Crystal record: Dy6Co3Sn14 (Pmm2)

The starting structure is that of Pr6Ni3Sn14 (Pmm2), with Pr replaced by Dy, and Ni replaced by Co.

Method
VASP relaxed the atoms and the lattice in PBE, with PBE PAW potentials (Co, Sn_d, Dy_3), a 520 eV cutoff, Gaussian smearing of 0.1 eV and 6×6×1 k-points along the computed cell's own vectors. The spins are collinear and spin–orbit coupling is left out, so no moment has an orbital part. An atom's moment is the part within a sphere round it, so the atoms' moments needn't add up to the cell's.

Computing times, on virtual CPUs of a shared server
Method | k-points | Work | Runs | Total CPU time
PBE (VASP) | 6×6×1 | 1 cell of 23 atoms, relaxed | 4 | 24 h
A total includes any relaxation, mostly from another method's geometry, and further runs for band edges, spin states, other properties or references, whose cells and meshes can differ.

The 4f electrons of Dy are frozen in the core, as in Dy³⁺, so no computed moment includes theirs. By Hund's rules the free ion has 10 μB, from spin and orbit together, and a crystal's field can lower that. The PBE formation energy is against the pure elements, each relaxed by the same method, and has no fitted corrections. In a test on known compounds, such values lay typically 0.05 eV per atom from measured enthalpies, and over 0.18 in one case of ten. It doesn't show whether the crystal is stable against other compounds.

Results
Net spin moment of the 23-atom cell, without the 4f electrons of Dy: PBE gives 0.00 μB
Formation energy: PBE gives −0.451 eV/atom
Volume: PBE gives 23.96 Å³ per atom

In PBE the state given has no atom with a moment of 0.1 μB or more, and no gap or one of under 0.1 eV. Its spins started with sizes of 2.5 μB on Co. The crystal was first relaxed from a start with parallel spins, and two other patterns of signs were then tried at that geometry. Both ended with much the same moments as the first. An order that wasn't tried may lie lower. The relaxation kept the symmetry of the atoms and their starting spins. Any distortions of under 0.02 Å were then averaged out.

Structure
The crystal is orthorhombic (Pmm2). Its 23-atom cell in JSON:
{"lattice_angstrom": [[4.5344, 0.0, 0.0], [0.0, 4.4938, 0.0], [0.0, 0.0, 27.0439]], "species": ["Co", "Co", "Co", "Sn", "Sn", "Sn", "Sn", "Sn", "Sn", "Sn", "Sn", "Sn", "Sn", "Sn", "Sn", "Sn", "Sn", "Dy", "Dy", "Dy", "Dy", "Dy", "Dy"], "fractional": [[0.5, 0.5, 0.8714], [0.5, 0.5, 0.1306], [0.0, 0.5, 0.6266], [0.0, 0.0, 0.4039], [0.5, 0.0, 0.911], [0.5, 0.0, 0.0916], [0.0, 0.0, 0.5877], [0.0, 0.5, 0.0929], [0.5, 0.5, 0.5884], [0.5, 0.5, 0.4035], [0.0, 0.5, 0.9098], [0.0, 0.5, 0.293], [0.5, 0.5, 0.7814], [0.5, 0.5, 0.2214], [0.0, 0.5, 0.7167], [0.0, 0.0, 0.0012], [0.5, 0.0, 0.4973], [0.0, 0.0, 0.1883], [0.5, 0.0, 0.6827], [0.5, 0.0, 0.313], [0.0, 0.0, 0.8152], [0.5, 0.5, 0.0012], [0.0, 0.5, 0.4996]]}

Spin moments in μB, without the 4f electrons of Dy, in the same order of atoms:
PBE: 0.00 0.00 0.00 0.00 0.00 0.00 0.00 0.00 0.00 0.00 0.00 0.00 0.00 0.00 0.00 0.00 0.00 0.00 0.00 0.00 0.00 0.00 0.00